Relaxed structures: TiSnTe4

Films of TiSnTe4 with (110) faces were cut to different thicknesses. Each has the bulk's composition, and bare surfaces. Indices refer to the conventional cell of the ordered crystal (Imma). The in-plane lattice was held at the bulk's, and all atoms relaxed.

The (110) surface of TiSnTe4 (Imma), 5.7 Å film, relaxed in PBE (GPAW):
12
Lattice="8.2227 -0.0018 0 -0.3292 8.2161 0 0 0 16.1629" pbc="T T F"
Te 3.726 7.736 5.763
Te 0.345 0.083 6.344
Te -0.049 4.377 6.494
Te 3.645 4.192 6.971
Sn 5.996 6.286 6.969
Ti 1.908 6.368 7.005
Sn 0.435 0.499 9.194
Te 2.434 2.932 9.192
Ti 0.191 4.581 9.158
Te 2.102 6.616 9.669
Te 6.408 6.392 9.819
Te 7.119 2.708 10.4

The (110) surface of TiSnTe4 (Imma), 8.5 Å film, relaxed in PBE (GPAW):
18
Lattice="8.2227 -0.0018 0 -0.3292 8.2161 0 0 0 19.0073" pbc="T T F"
Te 4.079 4.892 6.048
Te 0.433 0.004 6.378
Te 3.806 0.535 6.7
Te 0.328 4.457 6.757
Sn 5.701 6.985 6.957
Ti 2.104 6.411 7.095
Te 6.436 2.557 9.247
Te 2.373 2.67 9.331
Sn 0.372 0.387 9.504
Ti 0.207 4.495 9.504
Te 6.264 6.318 9.676
Te 2.201 6.431 9.76
Ti 6.533 2.577 11.912
Sn 2.936 2.003 12.05
Te 0.086 4.532 12.25
Te 5.16 0.237 12.307
Te 0.31 0.77 12.629
Te 4.557 4.095 12.96

The (110) surface of TiSnTe4 (Imma), 11.4 Å film, relaxed in PBE (GPAW):
24
Lattice="8.2227 -0.0018 0 -0.3292 8.2161 0 0 0 21.8516" pbc="T T F"
Te 3.876 6.851 5.201
Te 0.523 0.037 6.107
Te -0.086 4.287 6.648
Sn 6.263 6.404 6.682
Ti 1.893 6.15 6.912
Te 3.508 3.982 7.092
Sn 0.294 0.448 9.09
Te 2.217 2.87 9.352
Te 6.118 6.489 9.492
Te 2.045 6.636 9.497
Te 6.309 2.659 9.61
Ti 0.017 4.622 9.585
Te 0.167 4.826 12.241
Ti 6.508 2.818 12.266
Te 4.576 0.711 12.355
Te 4.555 4.863 12.36
Te 0.123 0.69 12.499
Sn 2.467 2.709 12.762
Te 6.957 7.571 14.76
Ti 5.055 0.882 14.94
Te 6.838 2.934 15.204
Sn 4.647 4.722 15.17
Te 2.886 2.496 15.744
Te 4.105 7.089 16.65
